Relaxed structures: MoBC

In MoBC, every Mo atom was replaced by V, Cr or W. Each began in the structure of MoBC, and the atoms and the lattice relaxed within its symmetry.

VBC (P-6m2), held on the lattice of MoBC, relaxed in LDA (GPAW):
{"group": "P-6m2", "cell": {"a": 2.792, "c": 3.658}, "sites": [["B", "1f", "2/3", "1/3", 0.5], ["C", "1d", "1/3", "2/3", 0.5], ["V", "1a", 0, 0, 0]]}
